Crystal record: Au3TlTiS4 (P-43m)

Au3TlTiS4 was modelled from Ag3TlTiS4 (P-43m) by replacing Ag by Au.

Our DFT code relaxed the cell in r2SCAN, with our DFT code's soft PAW datasets, plane waves to 500 eV, Gaussian smearing of 0.02 eV. That geometry also served for G0W0@r2SCAN (VASP). A copy was also relaxed with PBEsol (our DFT code).

Computing times, on virtual CPUs of a shared AMD EPYC server
Method | k-points | One run
r2SCAN (our DFT code) | 4×4×4 | 27 s on 1 CPU
PBEsol (our DFT code) | 4×4×4 | 15 s on 1 CPU
r2SCAN+SOC (VASP) | 4×4×4 | not given
HSE06 (VASP) | 3×3×3 | not given
DSH (VASP) | 3×3×3 | not given
G0W0@r2SCAN (VASP) | 2×2×2 | not given
evGW@r2SCAN (VASP) | 2×2×2 | not given
PBEsol+DMFT (w2dynamics) | 6×6×6 | not given
One run is the wall time to compute the 9-atom cell from scratch, at fixed geometry with those k-points, plus any analysis of its bands, orbitals and charges, which differs between methods. One run of DSH (VASP) leaves out the run for its permittivity. DMFT's k-points and times are for primitive cells, which can have fewer atoms, and one run covers its bands and all the iterations of its loop.

A machine-learned potential finds that this structure, once disturbed, distorts and gains at least 59 meV per atom. The G0W0@r2SCAN gap is rough, as its basis and k-mesh aren't fully converged. Spin-orbit coupling is left out of the properties listed below, though the crystal holds Tl. The formation energy's elemental references include the S8 molecule.

data_Au3TlTiS4
_symmetry_space_group_name_H-M 'P-43m'
_symmetry_Int_Tables_number 215
_cell_length_a 6.073
_cell_length_b 6.073
_cell_length_c 6.073
_cell_angle_alpha 90
_cell_angle_beta 90
_cell_angle_gamma 90
loop_
_atom_site_label
_atom_site_fract_x
_atom_site_fract_y
_atom_site_fract_z
S1 0.2815 0.2815 0.2815
Ti1 0.5 0.5 0.5
Au1 0 0.5 0.5
Tl1 0 0 0

Property | r2SCAN | G0W0@r2SCAN | PBEsol
Band gap (eV) | 0.97 | 1.49 | 0.94
Formation energy (eV/atom) | −0.510 | n/a | −0.439
Volume per atom (Å³) | 24.89 | n/a | 23.88
Mean static permittivity | 11.2 | n/a | 11.5
Bulk modulus (GPa) | n/a | n/a | 56

In r2SCAN the gap is indirect; the valence edge is mainly S p and Au d. evGW@r2SCAN tends to overestimate gaps. The self-consistent evGW@r2SCAN in the program VASP gives a band gap of 1.67 eV. The hybrid DSH in the program VASP disagrees on the band gap, giving 2.06 eV. Dynamical mean-field theory (PBEsol+DMFT in w2dynamics; U = 3.7 eV and J = 0.57 eV on Ti d; a static U of 3 eV on S p) describes the paramagnet at 600 K. Such results depend on U and J, and a gap is typically 0.6 eV off. The paramagnet is an insulator, whose states are 1% Ti d just below the gap and 63% just above. It has a gap of about 1.1 eV and no large unscreened d moment.

At 0 K, r2SCAN finds a vibration that is very soft or unstable, though PBEsol finds no imaginary vibration at the zone centre.